Trigonal In2Sb2Al3As7 from first principles

In2Sb2Al3As7 was modelled from In2Ga2Al3As7 (R3m; itself made from AlAs by substitution) by replacing Ga by Sb.

How was it computed?
The geometry is from r2SCAN (VASP, 520 eV cutoff) under symmetry constraints. Values from PBEsol (VASP) and the machine-learned potential PET-OMat-S follow a separate relaxation.

Computing times, on virtual CPUs of a shared Intel Xeon server
Method | k-points | One run
r2SCAN (VASP) | 8×8×8 | 4.2 min on 16 CPUs
PBEsol (VASP) | 8×8×8 | 3.9 min on 8 CPUs
HSE06 (VASP) | 5×5×5 | 2.6 h on 16 CPUs
PET-OMat-S | n/a | under 1 s on 1 CPU
One run is the wall time to compute the 14-atom cell from scratch, at fixed geometry with those k-points, plus any analysis of its bands, orbitals and charges, which differs between methods.

A machine-learned potential finds that this structure, once disturbed, distorts and gains at least 76 meV per atom. The density of states is a broadened average over interpolated bands, and can be 20% or more from the value at the Fermi level itself.

Where are the atoms?
The crystal is trigonal (R3m). Its primitive cell in fractional coordinates:
a, b, c = 4.117, 4.117, 26.371 Å; α, β, γ = 94.48°, 94.48°, 60°
Al 0.9999 0.9999 0.9997
Al 0.8526 0.8526 0.5578
Al 0.4322 0.4322 0.2966
Sb 0.5685 0.5685 0.7054
Sb 0.7159 0.7159 0.1478
As 0.3246 0.3246 0.9738
As 0.61 0.61 0.8301
As 0.8844 0.8844 0.6532
As 0.1771 0.1771 0.5312
As 0.4638 0.4638 0.3914
As 0.7564 0.7564 0.2693
As 0.0319 0.0319 0.0956
In 0.2899 0.2899 0.8698
In 0.1427 0.1427 0.4282

What is known of its stability?
At 0 K, PET-OMat-S finds a vibration that is very soft or unstable.

What does the calculation predict?
Property | r2SCAN | PBEsol | PET-OMat-S
Formation energy (eV/atom) | −0.199 | −0.060 | −0.114
Volume per atom (Å³) | 27.53 | 27.17 | 28.36
Density of states within 0.4 eV of E_F (states/eV per atom) | 0.30 | 0.33 | n/a

It has no band gap in r2SCAN, and the states at the Fermi level are mainly As p.